Relaxed structures: V2MoRu

In V2MoRu, every Ru atom was replaced by Cu, Rh or Ir. Each began in the structure of V2MoRu, and the atoms and the lattice relaxed within its symmetry.

V2MoRu (P4/mmm), relaxed in HSE12s:
{"group": "P4/mmm", "cell": {"a": 4.247, "c": 2.989}, "sites": [["Mo", "1a", 0, 0, 0], ["Ru", "1c", 0.5, 0.5, 0], ["V", "2e", 0, 0.5, 0.5]]}

V2MoCu (P4/mmm), relaxed in PBEsol:
{"group": "P4/mmm", "cell": {"a": 4.062, "c": 3.189}, "sites": [["Cu", "1c", 0.5, 0.5, 0], ["Mo", "1a", 0, 0, 0], ["V", "2e", 0, 0.5, 0.5]]}

V2MoCu (P4/mmm), relaxed in r2SCAN+SOC:
{"group": "P4/mmm", "cell": {"a": 4.092, "c": 3.201}, "sites": [["Cu", "1c", 0.5, 0.5, 0], ["Mo", "1a", 0, 0, 0], ["V", "2e", 0, 0.5, 0.5]]}

V2MoCu (P4/mmm), relaxed in HSE12s:
{"group": "P4/mmm", "cell": {"a": 4.163, "c": 3.09}, "sites": [["Cu", "1c", 0.5, 0.5, 0], ["Mo", "1a", 0, 0, 0], ["V", "2e", 0, 0.5, 0.5]]}

V2MoCu (P4/mmm), relaxed in HSE06:
{"group": "P4/mmm", "cell": {"a": 4.151, "c": 3.107}, "sites": [["Cu", "1c", 0.5, 0.5, 0], ["Mo", "1a", 0, 0, 0], ["V", "2e", 0, 0.5, 0.5]]}

V2MoRh (P4/mmm), unstable to distortion according to a learned potential, relaxed in PBEsol:
{"group": "P4/mmm", "cell": {"a": 4.221, "c": 3.056}, "sites": [["Mo", "1a", 0, 0, 0], ["Rh", "1c", 0.5, 0.5, 0], ["V", "2e", 0, 0.5, 0.5]]}

V2MoRh (P4/mmm), unstable to distortion according to a learned potential, relaxed in r2SCAN+SOC:
{"group": "P4/mmm", "cell": {"a": 4.244, "c": 3.077}, "sites": [["Mo", "1a", 0, 0, 0], ["Rh", "1c", 0.5, 0.5, 0], ["V", "2e", 0, 0.5, 0.5]]}

V2MoRh (P4/mmm), unstable to distortion according to a learned potential, relaxed in HSE12s:
{"group": "P4/mmm", "cell": {"a": 4.263, "c": 3.0}, "sites": [["Mo", "1a", 0, 0, 0], ["Rh", "1c", 0.5, 0.5, 0], ["V", "2e", 0, 0.5, 0.5]]}

V2MoRh (P4/mmm), unstable to distortion according to a learned potential, relaxed in HSE06:
{"group": "P4/mmm", "cell": {"a": 4.229, "c": 3.059}, "sites": [["Mo", "1a", 0, 0, 0], ["Rh", "1c", 0.5, 0.5, 0], ["V", "2e", 0, 0.5, 0.5]]}

V2MoIr (P4/mmm), unstable to distortion according to a learned potential, relaxed in PBEsol:
{"group": "P4/mmm", "cell": {"a": 4.239, "c": 3.048}, "sites": [["Ir", "1c", 0.5, 0.5, 0], ["Mo", "1a", 0, 0, 0], ["V", "2e", 0, 0.5, 0.5]]}

V2MoIr (P4/mmm), unstable to distortion according to a learned potential, relaxed in r2SCAN+SOC:
{"group": "P4/mmm", "cell": {"a": 4.258, "c": 3.073}, "sites": [["Ir", "1c", 0.5, 0.5, 0], ["Mo", "1a", 0, 0, 0], ["V", "2e", 0, 0.5, 0.5]]}

V2MoIr (P4/mmm), unstable to distortion according to a learned potential, relaxed in HSE12s:
{"group": "P4/mmm", "cell": {"a": 4.264, "c": 3.005}, "sites": [["Ir", "1c", 0.5, 0.5, 0], ["Mo", "1a", 0, 0, 0], ["V", "2e", 0, 0.5, 0.5]]}

V2MoIr (P4/mmm), unstable to distortion according to a learned potential, relaxed in HSE06:
{"group": "P4/mmm", "cell": {"a": 4.244, "c": 3.052}, "sites": [["Ir", "1c", 0.5, 0.5, 0], ["Mo", "1a", 0, 0, 0], ["V", "2e", 0, 0.5, 0.5]]}
